Monoclinic YScAsTe from first principles

YScAsTe was modelled from Sc2AsTe (R-3m) by replacing 50% of the Sc by Y in an ordered pattern.

How was it computed?
We optimised the atoms and lattice with plane-wave r2SCAN in our DFT code, keeping the symmetry. For comparison we relaxed it with the hybrid HSE06 (our DFT code) and PBEsol (our DFT code).

Computing times, on virtual CPUs of a shared AMD EPYC server
Method | k-points | One run
r2SCAN (our DFT code) | 5×5×5 | 2.6 min on 1 CPU
r2SCAN (GPAW) | 5×5×5 | not given
PBEsol (our DFT code) | 5×5×5 | 1.8 min on 1 CPU
rMS-RPBEl (VASP) | 5×5×5 | not given
r2SCAN+D3(BJ)-ATM+SOC (our DFT code) | 5×5×5 | 2.7 min on 4 CPUs
HSE06 (our DFT code) | 5×5×5 | 2.1 min on 8 CPUs
One run is the wall time to compute the 12-atom cell from scratch, at fixed geometry with those k-points, plus any analysis of its bands, orbitals and charges, which differs between methods.

HSE06 tends to make a metal's bands too wide and its moments too large, so a GGA is often nearer to measurement. The density of states is a broadened average over interpolated bands, and can be 20% or more from the value at the Fermi level itself.

Where are the atoms?
The crystal is monoclinic (Cm). Its primitive cell in extended XYZ format, in Å:
12
Lattice="-6.1396 -3.5447 -0.0144 6.1447 -3.5537 0.0072 -2.0344 -1.1746 6.8841" pbc="T T T"
Y -2.026 -1.217 1.514
Y -0.017 -4.697 1.514
Y -2.028 -3.538 5.334
Sc -4.098 -4.733 1.394
Sc 2.08 -3.574 5.444
Sc 0 -7.06 5.437
As -1.992 -8.246 6.85
As 0.057 -4.707 6.857
As -4.158 -4.768 6.826
Te -2.098 -5.95 3.461
Te 0.135 -2.289 3.487
Te 1.993 -5.946 3.468

What does the calculation predict?
Property | r2SCAN | HSE06 | PBEsol
Formation energy (eV/atom) | −1.638 | −1.618 | −1.452
Volume per atom (Å³) | 25.03 | 24.73 | 24.04
Density of states within 0.4 eV of E_F (states/eV per atom) | 0.43 | 0.35 | 0.42

It has no band gap in r2SCAN, and the states at the Fermi level are mainly Sc d and Y d. It has none in HSE06 either.

What is known of its stability?
At 0 K, the machine-learned potential MACE-MPA-0 finds no imaginary vibration at the zone centre. Its r2SCAN energy of mixing from Sc2AsTe and Y2AsTe in the R-3m structure is +16 meV/atom.